Relaxed structures: LaAlO3

In LaAlO3 at 3 GPa, every Al atom was replaced by Sc, Fe or Y. Each began in the structure of LaAlO3, and the atoms and the lattice relaxed at 3 GPa within its symmetry.

LaScO3 (R-3c), at 3 GPa, relaxed in PBEsol (VASP):
{"group": "R-3c", "cell": {"a": 5.713, "c": 13.631}, "sites": [["La", "6a", 0, 0, 0.25], ["O", "18e", 0, 0.4086, 0.25], ["Sc", "6b", 0, 0, 0]]}

LaFeO3 (R-3c), at 3 GPa, spin-polarized, relaxed in PBEsol (VASP):
{"group": "R-3c", "cell": {"a": 5.409, "c": 13.016}, "sites": [["Fe", "6b", 0, 0, 0], ["La", "6a", 0, 0, 0.25], ["O", "18e", 0, 0.4526, 0.25]]}

LaYO3 (R-3c), at 3 GPa, relaxed in PBEsol (VASP):
{"group": "R-3c", "cell": {"a": 5.989, "c": 14.273}, "sites": [["La", "6a", 0, 0, 0.25], ["O", "18e", 0, 0.382, 0.25], ["Y", "6b", 0, 0, 0]]}
